Computed properties of LaNbP2 (R-3m)

LaNbP2 was derived from LaHfP2 (R-3m) by replacing Hf by Nb.

We optimised the atoms and lattice with plane-wave PBEsol in VASP, keeping the symmetry. We then ran the hybrid HSE06 (VASP) on the result. For comparison we relaxed it with the machine-learned potential PET-MAD-S 1.6.

Computing times, on virtual CPUs of a shared Intel Xeon server
Method | k-points | One run
PBEsol (VASP) | 11×11×11 | not given
r2SCAN-L (VASP) | 11×11×11 | not given
HSE06 (VASP) | 10×10×10 | not given
RPA@r2SCAN (VASP) | n/a | not given
PET-MAD-S 1.6 | n/a | under 1 s on 1 CPU
PBEsol+DMFT (w2dynamics) | 12×12×12 | 11 min on 8 CPUs
One run is the wall time to compute the 4-atom cell from scratch, at fixed geometry with those k-points, plus any analysis of its bands, orbitals and charges, which differs between methods. HSE06 (VASP) takes its exact exchange from every second k-point along each axis. The RPA's time for a cell covers about twenty starts of its program, on the primitive cell and several k-meshes, which count as one run. DMFT's k-points and times are for primitive cells, which can have fewer atoms, and one run covers its bands and all the iterations of its loop.

A machine-learned potential finds that this structure, once disturbed, distorts and gains at least 16 meV per atom. The formation energy's elemental references include orthorhombic P. HSE06 tends to make a metal's bands too wide and its moments too large, so a GGA is often nearer to measurement. The density of states is a broadened average over interpolated bands, and can be 20% or more from the value at the Fermi level itself.

The crystal is trigonal (R-3m). Its primitive cell in POSCAR format:
LaNbP2
1.0
-3.7954 0 0
1.8977 -3.2869 0
1.8977 1.0956 6.4077
P La Nb
2 1 1
Direct
0.4722 0.2361 0.7083
0.5278 0.7639 0.2917
0 0 0
0 0.5 0.5

At 0 K, PBEsol finds no imaginary vibration at the zone centre, though PET-MAD-S 1.6 finds it unstable, with imaginary vibration in a supercell of 32 atoms (down to 111i cm⁻¹). The RPA's numerical error is about 5 meV per atom in a crystal with a clear gap and 15 in one without, or at times three times that, so it doesn't resolve smaller differences. In RPA@r2SCAN (VASP), at the PBEsol geometry and so with some strain energy, this crystal's formation energy from the elements is −1.142 eV/atom.

Formation energy (eV/atom): PBEsol gives −1.148, PET-MAD-S 1.6 gives −1.232
Volume per atom (Å³): PBEsol gives 19.98, PET-MAD-S 1.6 gives 20.76
Bulk modulus (GPa): PBEsol gives 123, PET-MAD-S 1.6 gives 103
Density of states at E_F (states/eV per atom): PBEsol gives 0.39, HSE06 gives 0.28
Shear modulus (GPa): PBEsol gives 67, PET-MAD-S 1.6 gives 60
Debye temperature from elasticity (K): PBEsol gives 404, PET-MAD-S 1.6 gives 383

It has no band gap in PBEsol, and the states at the Fermi level are mainly Nb d. It has none in HSE06 either. Dynamical mean-field theory (PBEsol+DMFT in w2dynamics; U = 3 eV and J = 0.48 eV on Nb d; a static U of 2 eV on P p; no 4f states) describes the paramagnet at 600 K. Such results depend on U and J, and some true Mott insulators stay metals. The paramagnet is a Fermi liquid. It has a mass enhancement of 1.1 and no large unscreened d moment.